Relaxed structures: Hg3ZnTe4

In Hg3ZnTe4, one Hg atom in 12 (site 3 of 3) was replaced by Ga, Ag or In. All runs used one cell of 32 atoms, in which the atoms and the lattice relaxed.

Hg3ZnTe4 (R3m), relaxed in SOGGA (VASP):
{"group": "R3m", "cell": {"a": 4.509, "c": 44.227}, "sites": [["Hg", "3a", 0, 0, 0.0029], ["Hg", "3a", 0, 0, 0.2503], ["Hg", "3a", 0, 0, 0.4979], ["Te", "3a", 0, 0, 0.0663], ["Te", "3a", 0, 0, 0.3134], ["Te", "3a", 0, 0, 0.561], ["Te", "3a", 0, 0, 0.8087], ["Zn", "3a", 0, 0, 0.7494]]}

Ga substituting for Hg (site 3 of 3) in Hg3ZnTe4 (R3m), 1 in 12, relaxed in r2SCAN (our DFT code):
{"group": "R3m", "cell": {"a": 9.118, "c": 44.853}, "sites": [["Ga", "3a", 0, 0, 0.7493], ["Hg", "3a", 0, 0, 0.5034], ["Hg", "3a", 0, 0, 0.9962], ["Hg", "9b", 0.0018, 0.5009, 0.5028], ["Hg", "9b", 0.0053, 0.5027, 0.751], ["Hg", "9b", 0.1673, 0.3346, 0.3317], ["Te", "3a", 0, 0, 0.0597], ["Te", "3a", 0, 0, 0.3094], ["Te", "3a", 0, 0, 0.5663], ["Te", "3a", 0, 0, 0.8095], ["Te", "9b", 0.0008, 0.5004, 0.5661], ["Te", "9b", 0.0015, 0.5008, 0.3085], ["Te", "9b", 0.1669, 0.3338, 0.1469], ["Te", "9b", 0.1727, 0.3454, 0.3956], ["Zn", "3a", 0, 0, 0.2499], ["Zn", "9b", 0.1667, 0.3335, 0.5829]]}

Ga substituting for Hg (site 3 of 3) in Hg3ZnTe4 (R3m), 1 in 12, relaxed in PBEsol (our DFT code):
{"group": "R3m", "cell": {"a": 9.041, "c": 44.38}, "sites": [["Ga", "3a", 0, 0, 0.7505], ["Hg", "3a", 0, 0, 0.5033], ["Hg", "3a", 0, 0, 0.9965], ["Hg", "9b", 0.0015, 0.5008, 0.5017], ["Hg", "9b", 0.1673, 0.3346, 0.3306], ["Hg", "9b", 0.1688, 0.3375, 0.0824], ["Te", "3a", 0, 0, 0.1905], ["Te", "3a", 0, 0, 0.44], ["Te", "3a", 0, 0, 0.6899], ["Te", "3a", 0, 0, 0.9335], ["Te", "9b", 0.0008, 0.5004, 0.6864], ["Te", "9b", 0.0104, 0.5052, 0.4379], ["Te", "9b", 0.167, 0.3339, 0.2672], ["Te", "9b", 0.1672, 0.3344, 0.5248], ["Zn", "3a", 0, 0, 0.2503], ["Zn", "9b", 0.0004, 0.5002, 0.2507]]}

Ga substituting for Hg (site 3 of 3) in Hg3ZnTe4 (R3m), 1 in 12, relaxed in SOGGA (VASP):
{"group": "R3m", "cell": {"a": 9.005, "c": 44.197}, "sites": [["Ga", "3a", 0, 0, 0.7494], ["Hg", "3a", 0, 0, 0.5035], ["Hg", "3a", 0, 0, 0.9967], ["Hg", "9b", 0.0015, 0.5008, 0.5027], ["Hg", "9b", 0.0041, 0.502, 0.7509], ["Hg", "9b", 0.1674, 0.3349, 0.3316], ["Te", "3a", 0, 0, 0.06], ["Te", "3a", 0, 0, 0.3094], ["Te", "3a", 0, 0, 0.5666], ["Te", "3a", 0, 0, 0.8101], ["Te", "9b", 0.0006, 0.5003, 0.5661], ["Te", "9b", 0.001, 0.5005, 0.3085], ["Te", "9b", 0.1671, 0.3342, 0.147], ["Te", "9b", 0.1718, 0.3437, 0.3954], ["Zn", "3a", 0, 0, 0.2496], ["Zn", "9b", 0.1669, 0.3338, 0.5826]]}

Ga substituting for Hg (site 3 of 3) in Hg3ZnTe4 (R3m), 1 in 12, relaxed in HSE06 (our DFT code):
{"group": "R3m", "cell": {"a": 9.141, "c": 44.754}, "sites": [["Ga", "3a", 0, 0, 0.7493], ["Hg", "3a", 0, 0, 0.503], ["Hg", "3a", 0, 0, 0.9972], ["Hg", "9b", 0.001, 0.5005, 0.5022], ["Hg", "9b", 0.0029, 0.5014, 0.7506], ["Hg", "9b", 0.1673, 0.3346, 0.3315], ["Te", "3a", 0, 0, 0.0606], ["Te", "3a", 0, 0, 0.3099], ["Te", "3a", 0, 0, 0.5661], ["Te", "3a", 0, 0, 0.8101], ["Te", "9b", 0.0005, 0.5002, 0.3091], ["Te", "9b", 0.0007, 0.5004, 0.5657], ["Te", "9b", 0.1671, 0.3341, 0.1469], ["Te", "9b", 0.1721, 0.3441, 0.3956], ["Zn", "3a", 0, 0, 0.2499], ["Zn", "9b", 0.167, 0.3339, 0.5829]]}

Ag substituting for Hg (site 3 of 3) in Hg3ZnTe4 (R3m), 1 in 12, relaxed in r2SCAN (our DFT code):
{"group": "R3m", "cell": {"a": 9.074, "c": 44.893}, "sites": [["Ag", "3a", 0, 0, 0.2507], ["Hg", "3a", 0, 0, 0.002], ["Hg", "3a", 0, 0, 0.4984], ["Hg", "9b", 0.002, 0.501, 0.4993], ["Hg", "9b", 0.0062, 0.5031, 0.0031], ["Hg", "9b", 0.1699, 0.3399, 0.5829], ["Te", "3a", 0, 0, 0.0655], ["Te", "3a", 0, 0, 0.3117], ["Te", "3a", 0, 0, 0.5611], ["Te", "3a", 0, 0, 0.8085], ["Te", "9b", 0.0011, 0.5006, 0.8087], ["Te", "9b", 0.0022, 0.5011, 0.3128], ["Te", "9b", 0.1667, 0.3334, 0.3995], ["Te", "9b", 0.1713, 0.3425, 0.8947], ["Zn", "3a", 0, 0, 0.7495], ["Zn", "9b", 0.001, 0.5005, 0.7498]]}

Ag substituting for Hg (site 3 of 3) in Hg3ZnTe4 (R3m), 1 in 12, relaxed in PBEsol (our DFT code):
{"group": "R3m", "cell": {"a": 8.994, "c": 44.455}, "sites": [["Ag", "3a", 0, 0, 0.7507], ["Hg", "3a", 0, 0, 0.502], ["Hg", "3a", 0, 0, 0.9983], ["Hg", "9b", 0.0017, 0.5008, 0.9993], ["Hg", "9b", 0.0059, 0.5029, 0.503], ["Hg", "9b", 0.1697, 0.3393, 0.0829], ["Te", "3a", 0, 0, 0.0611], ["Te", "3a", 0, 0, 0.3087], ["Te", "3a", 0, 0, 0.5655], ["Te", "3a", 0, 0, 0.8114], ["Te", "9b", 0, 0.5, 0.5661], ["Te", "9b", 0.0012, 0.5006, 0.3088], ["Te", "9b", 0.0022, 0.5011, 0.8128], ["Te", "9b", 0.1718, 0.3437, 0.3949], ["Zn", "3a", 0, 0, 0.2495], ["Zn", "9b", 0.0009, 0.5005, 0.2497]]}

Ag substituting for Hg (site 3 of 3) in Hg3ZnTe4 (R3m), 1 in 12, relaxed in SOGGA (VASP):
{"group": "R3m", "cell": {"a": 8.958, "c": 44.289}, "sites": [["Ag", "3a", 0, 0, 0.7508], ["Hg", "3a", 0, 0, 0.502], ["Hg", "3a", 0, 0, 0.9983], ["Hg", "9b", 0.0016, 0.5008, 0.9993], ["Hg", "9b", 0.0058, 0.5029, 0.5031], ["Hg", "9b", 0.1697, 0.3394, 0.0829], ["Te", "3a", 0, 0, 0.0611], ["Te", "3a", 0, 0, 0.3087], ["Te", "3a", 0, 0, 0.5655], ["Te", "3a", 0, 0, 0.8114], ["Te", "9b", 0, 0.5, 0.5662], ["Te", "9b", 0.0013, 0.5007, 0.3088], ["Te", "9b", 0.0023, 0.5011, 0.8128], ["Te", "9b", 0.1721, 0.3442, 0.3949], ["Zn", "3a", 0, 0, 0.2495], ["Zn", "9b", 0.001, 0.5005, 0.2496]]}

Ag substituting for Hg (site 3 of 3) in Hg3ZnTe4 (R3m), 1 in 12, relaxed in HSE06 (our DFT code):
{"group": "R3m", "cell": {"a": 9.081, "c": 44.887}, "sites": [["Ag", "3a", 0, 0, 0.2492], ["Hg", "3a", 0, 0, 0.0016], ["Hg", "3a", 0, 0, 0.4982], ["Hg", "9b", 0.006, 0.503, 0.2504], ["Hg", "9b", 0.1676, 0.3352, 0.334], ["Hg", "9b", 0.1694, 0.3389, 0.8305], ["Te", "3a", 0, 0, 0.1879], ["Te", "3a", 0, 0, 0.4347], ["Te", "3a", 0, 0, 0.691], ["Te", "3a", 0, 0, 0.9388], ["Te", "9b", 0.0002, 0.5001, 0.4342], ["Te", "9b", 0.0078, 0.5039, 0.9386], ["Te", "9b", 0.1672, 0.3344, 0.0242], ["Te", "9b", 0.1676, 0.3353, 0.5206], ["Zn", "3a", 0, 0, 0.7504], ["Zn", "9b", 0.1671, 0.3341, 0.0836]]}

In substituting for Hg (site 3 of 3) in Hg3ZnTe4 (R3m), 1 in 12, relaxed in r2SCAN (our DFT code):
{"group": "R3m", "cell": {"a": 9.137, "c": 45.22}, "sites": [["Hg", "3a", 0, 0, 0.0031], ["Hg", "3a", 0, 0, 0.4961], ["Hg", "9b", 0.0007, 0.5003, 0.0029], ["Hg", "9b", 0.0025, 0.5012, 0.4964], ["Hg", "9b", 0.1701, 0.3401, 0.5817], ["In", "3a", 0, 0, 0.2503], ["Te", "3a", 0, 0, 0.1873], ["Te", "3a", 0, 0, 0.4335], ["Te", "3a", 0, 0, 0.6916], ["Te", "3a", 0, 0, 0.9402], ["Te", "9b", 0.0009, 0.5004, 0.1863], ["Te", "9b", 0.1667, 0.3334, 0.0252], ["Te", "9b", 0.1668, 0.3336, 0.767], ["Te", "9b", 0.1677, 0.3354, 0.2728], ["Zn", "3a", 0, 0, 0.7502], ["Zn", "9b", 0.0004, 0.5002, 0.7504]]}

In substituting for Hg (site 3 of 3) in Hg3ZnTe4 (R3m), 1 in 12, relaxed in PBEsol (our DFT code):
{"group": "R3m", "cell": {"a": 9.068, "c": 44.646}, "sites": [["Hg", "3a", 0, 0, 0.0031], ["Hg", "3a", 0, 0, 0.4963], ["Hg", "9b", 0.0005, 0.5002, 0.0029], ["Hg", "9b", 0.0023, 0.5011, 0.4965], ["Hg", "9b", 0.1697, 0.3394, 0.5818], ["In", "3a", 0, 0, 0.2503], ["Te", "3a", 0, 0, 0.1867], ["Te", "3a", 0, 0, 0.4335], ["Te", "3a", 0, 0, 0.6915], ["Te", "3a", 0, 0, 0.9399], ["Te", "9b", 0.0007, 0.5003, 0.1862], ["Te", "9b", 0.1667, 0.3335, 0.025], ["Te", "9b", 0.1667, 0.3335, 0.7669], ["Te", "9b", 0.1687, 0.3374, 0.2727], ["Zn", "3a", 0, 0, 0.7505], ["Zn", "9b", 0.0003, 0.5002, 0.7506]]}

In substituting for Hg (site 3 of 3) in Hg3ZnTe4 (R3m), 1 in 12, relaxed in SOGGA (VASP):
{"group": "R3m", "cell": {"a": 9.033, "c": 44.465}, "sites": [["Hg", "3a", 0, 0, 0.0037], ["Hg", "3a", 0, 0, 0.497], ["Hg", "9b", 0.006, 0.503, 0.2515], ["Hg", "9b", 0.167, 0.334, 0.8304], ["Hg", "9b", 0.1679, 0.3357, 0.3368], ["In", "3a", 0, 0, 0.2497], ["Te", "3a", 0, 0, 0.0666], ["Te", "3a", 0, 0, 0.3134], ["Te", "3a", 0, 0, 0.5601], ["Te", "3a", 0, 0, 0.8085], ["Te", "9b", 0, 0.5, 0.8083], ["Te", "9b", 0.0002, 0.5001, 0.0665], ["Te", "9b", 0.0042, 0.5021, 0.5606], ["Te", "9b", 0.1671, 0.3341, 0.6472], ["Zn", "3a", 0, 0, 0.7494], ["Zn", "9b", 0.1668, 0.3336, 0.0826]]}

In substituting for Hg (site 3 of 3) in Hg3ZnTe4 (R3m), 1 in 12, relaxed in r2SCAN+D4 (our DFT code):
{"group": "R3m", "cell": {"a": 9.094, "c": 45.04}, "sites": [["Hg", "3a", 0, 0, 0.504], ["Hg", "3a", 0, 0, 0.9968], ["Hg", "9b", 0.0072, 0.5036, 0.7517], ["Hg", "9b", 0.167, 0.3341, 0.3305], ["Hg", "9b", 0.1679, 0.3358, 0.837], ["In", "3a", 0, 0, 0.7497], ["Te", "3a", 0, 0, 0.0597], ["Te", "3a", 0, 0, 0.3084], ["Te", "3a", 0, 0, 0.5666], ["Te", "3a", 0, 0, 0.8127], ["Te", "9b", 0.0002, 0.5001, 0.3081], ["Te", "9b", 0.0003, 0.5001, 0.5664], ["Te", "9b", 0.0025, 0.5013, 0.0605], ["Te", "9b", 0.1671, 0.3343, 0.1471], ["Zn", "3a", 0, 0, 0.2497], ["Zn", "9b", 0.1668, 0.3336, 0.5829]]}

In substituting for Hg (site 3 of 3) in Hg3ZnTe4 (R3m), 1 in 12, relaxed in HSE06 (our DFT code):
{"group": "R3m", "cell": {"a": 9.178, "c": 44.969}, "sites": [["Hg", "3a", 0, 0, 0.5033], ["Hg", "3a", 0, 0, 0.9972], ["Hg", "9b", 0.0063, 0.5032, 0.7513], ["Hg", "9b", 0.1674, 0.3347, 0.3303], ["Hg", "9b", 0.1684, 0.3367, 0.8361], ["In", "3a", 0, 0, 0.7494], ["Te", "3a", 0, 0, 0.0606], ["Te", "3a", 0, 0, 0.3093], ["Te", "3a", 0, 0, 0.5663], ["Te", "3a", 0, 0, 0.8129], ["Te", "9b", 0.0005, 0.5002, 0.5659], ["Te", "9b", 0.0027, 0.5014, 0.0611], ["Te", "9b", 0.1669, 0.3338, 0.6423], ["Te", "9b", 0.1673, 0.3346, 0.1471], ["Zn", "3a", 0, 0, 0.2498], ["Zn", "9b", 0.1668, 0.3336, 0.583]]}
